MnZnSe2 (C2/m)

The starting structure is that of MnSe (P6_3/mmc), with 1/2 of the Mn replaced by Zn in one ordered arrangement.

How was it computed?
Structure relaxed by PBEsol in the program GPAW. Also run on that structure: PBEsol+U (VASP; U = 4 eV on Mn d, U = 7.5 eV on Zn d). Relaxed separately: the machine-learned potential PET-OMat-S.

Computing times, on virtual CPUs of a shared server
Method | k-points | One run
PBEsol (GPAW) | 7×5×7 | 3.9 min on 8 CPUs
PBEsol+U (VASP) | 7×5×7 | not given
PET-OMat-S | n/a | under 1 s on 1 CPU
One run is the wall time to compute the 8-atom cell from scratch, at fixed geometry with those k-points, plus any analysis of its bands, orbitals and charges, which differs between methods.

The relaxed crystal lies within 0.1 Å of the higher symmetry P-3m1. In a test of crystals so near a higher symmetry, about one in twenty had stopped over 1 meV per atom short of its minimum. The formation energy's elemental references include antiferromagnetic fcc Mn. Bulk MnZnSe2 was computed with one antiparallel order, which can lower its symmetry. At its relaxed geometry under PBEsol, the parallel order ends about 75 meV per magnetic atom higher, and no other order was tried.

What does the calculation predict?
Property | Method and value
Band gap (eV) | PBEsol gives 0.00, PBEsol+U gives 0.83
Formation energy (eV/atom) | PBEsol gives −0.327, PET-OMat-S gives −0.397
Volume per atom (Å³) | PBEsol gives 18.63, PET-OMat-S gives 19.86
Bulk modulus (GPa) | PET-OMat-S gives 65

It has no band gap in PBEsol.

What is known of its stability?
At 0 K, PET-OMat-S finds no imaginary vibration in a supercell of 32 atoms.

Where are the atoms?
Monoclinic, C2/m (No. 12), with a = 6.560 Å, b = 3.763 Å, c = 6.038 Å, β = 90.1°
Mn 2a (0, 0, 0)
Zn 2c (0, 0, 1/2)
Se 4i (0.667, 0, 0.251)